Relaxed structures: BaSrZr2O6

The Sr and Ba atoms of BaSrZr2O6 were arranged in different patterns on the sites that they share. All patterns used one cell of 20 atoms with 4 of these sites, and the atoms and the lattice relaxed.

BaSrZr2O6 (P4/mmm), P4/mmm order with 67% unlike pairs, relaxed in PBEsol (Quantum ESPRESSO):
{"group": "P4/mmm", "cell": {"a": 5.881, "c": 4.156}, "sites": [["Ba", "1a", 0, 0, 0], ["O", "2f", 0, 0.5, 0], ["O", "4k", 0.253, 0.253, 0.5], ["Sr", "1c", 0.5, 0.5, 0], ["Zr", "2e", 0, 0.5, 0.5]]}

BaSrZr2O6 (P4/mmm), P4/mmm order with 33% unlike pairs, relaxed in PBEsol (Quantum ESPRESSO):
{"group": "P4/mmm", "cell": {"a": 4.157, "c": 8.314}, "sites": [["Ba", "1b", 0, 0, 0.5], ["O", "1c", 0.5, 0.5, 0], ["O", "1d", 0.5, 0.5, 0.5], ["O", "4i", 0, 0.5, 0.2434], ["Sr", "1a", 0, 0, 0], ["Zr", "2h", 0.5, 0.5, 0.2468]]}
